Tetragonal Y2AgHg from first principles

Y2AgHg was modelled from Y2AgZn (P4/mmm) by replacing Zn by Hg.

Method
We optimised the atoms and lattice with plane-wave PBEsol in VASP, keeping the symmetry. For comparison we relaxed it with the hybrid HSE06 (VASP), the machine-learned potential SevenNet-l3i5 and r2SCAN (VASP).

Computing times, on virtual CPUs of a shared Intel Xeon server
Method | k-points | One run
PBEsol (VASP) | 11×11×6 | 82 s on 1 CPU
r2SCAN (VASP) | 11×11×6 | 3.3 min on 2 CPUs
HSE06 (VASP) | 10×10×6 | 19 min on 16 CPUs
SevenNet-l3i5 | n/a | under 1 s on 1 CPU
One run is the wall time to compute the 4-atom cell from scratch, at fixed geometry with those k-points, plus any analysis of its bands, orbitals and charges, which differs between methods. HSE06 (VASP) takes its exact exchange from every second k-point along each axis.

The Fermi velocity is from interpolated bands, which at times puts it 10 to 20% too low. HSE06 tends to make a metal's bands too wide and its moments too large, so a GGA is often nearer to measurement. The density of states is a broadened average over interpolated bands, and can be 20% or more from the value at the Fermi level itself.

Structure
data_Y2AgHg
_symmetry_space_group_name_H-M 'P4/mmm'
_symmetry_Int_Tables_number 123
_cell_length_a 3.595
_cell_length_b 3.595
_cell_length_c 7.358
_cell_angle_alpha 90
_cell_angle_beta 90
_cell_angle_gamma 90
loop_
_atom_site_label
_atom_site_fract_x
_atom_site_fract_y
_atom_site_fract_z
Hg1 0.5 0.5 0.5
Y1 0 0 0.2428
Ag1 0.5 0.5 0

Properties
Property | PBEsol | HSE06 | SevenNet-l3i5 | r2SCAN
Formation energy (eV/atom) | −0.481 | −0.499 | −0.425 | n/a
Volume per atom (Å³) | 23.77 | 24.84 | 25.31 | 24.62
Bulk modulus (GPa) | 75 | n/a | 65 | n/a
Density of states at E_F (states/eV per atom) | 0.85 | 0.49 | n/a | 0.63
Shear modulus (GPa) | 30 | n/a | 20 | n/a
Debye temperature from elasticity (K) | 219 | n/a | 180 | n/a
Highest phonon at Γ (cm⁻¹) | 155 | n/a | 154 | n/a
Mean Fermi velocity (10⁵ m/s) | 3.6 | 6.1 | n/a | 4.9

It has no band gap in PBEsol. It has none in HSE06 either. With 14×14×7 k-points in place of 11×11×6, PBEsol gives a mean Fermi velocity of 3.3 × 10⁵ m/s.

Stability
At 0 K, PBEsol finds no imaginary vibration at the zone centre.